Crystal record: Na2Gd2Ti3O10 (I4/mmm)

The starting structure is Materials Project mp-20763.

Method
VASP relaxed the atoms and the lattice in PBE+U, with PBE PAW potentials (O, Na_pv, Ti_pv, Gd), a 520 eV cutoff, Gaussian smearing of 0.05 eV, U = 6 eV on Gd f and 6×6×6 k-points along the computed cell's own vectors. The spins are collinear and spin–orbit coupling is left out, so no moment has an orbital part. An atom's moment is the part within a sphere round it, so the atoms' moments needn't add up to the cell's. In a test, a search of spin orders like the one below ended with antiparallel spins for three in four known antiferromagnets, and with parallel ones for seven in eight ferromagnets.

Computing times, on virtual CPUs of a shared Intel Xeon server
Method | k-points | Work | Runs | Total CPU time
PBE+U (VASP) | 6×6×6 | 1 cell of 17 atoms, relaxed | 3 | 2.7 h
A total includes any relaxation, mostly from another method's geometry, and further runs for band edges, spin states, other properties or references, whose cells and meshes can differ.

A machine-learned potential finds that the relaxed structure, once disturbed, distorts and gains about 55 meV per atom or more. The PBE+U formation energy is against the pure elements, each relaxed by the same method. It includes the fitted corrections of Wang et al. (2021) that the Materials Project uses: −0.687 eV for each O. In a test on known compounds, such values lay typically 0.05 eV per atom from measured enthalpies, and over 0.18 in one case of ten. It doesn't show whether the crystal is stable against other compounds.

Results
Net spin moment of the 17-atom cell: PBE+U gives 14.00 μB
Formation energy: PBE+U gives −3.337 eV/atom
Volume: PBE+U gives 12.38 Å³ per atom

In PBE+U the state given has parallel spins, and a gap at the computed k-points. Its spins started with sizes of 0.6 μB on Ti and 7 μB on Gd. The crystal was first relaxed from a start with parallel spins, and one other pattern of signs was then tried at that geometry. The first state is the one given. The other had antiparallel spins that cancel, and lay within 1 meV per atom of Gd of it, above or below. So small a difference leaves the true order open. The relaxation kept the symmetry of the atoms and their starting spins. Any distortions of under 0.02 Å were then averaged out.

Structure
The crystal is tetragonal, I4/mmm (No. 139), with a = 3.831 Å, c = 28.667 Å. These and the sites are of the conventional cell, and the computed one has 17 atoms.

Element | Site | Position | Spin moment in PBE+U (μB)
O | 8g | 0, 1/2, 0.1303 | −0.01
O | 4e | 0, 0, 0.2073 | 0.00
O | 4c | 0, 1/2, 0 | −0.01
O | 4e | 0, 0, 0.0674 | −0.02
Na | 4e | 0, 0, 0.2877 | 0.00
Ti | 4e | 0, 0, 0.1457 | 0.00
Ti | 2a | 0, 0, 0 | 0.00
Gd | 4e | 0, 0, 0.4244 | 6.84

Experiment
The measured lattice constant a is 3.7872 Å (Park et al., 1996), while PBE+U gives 3.831 Å. The measured lattice constant c is 28.2784 Å (Park et al., 1996), while PBE+U gives 28.667 Å.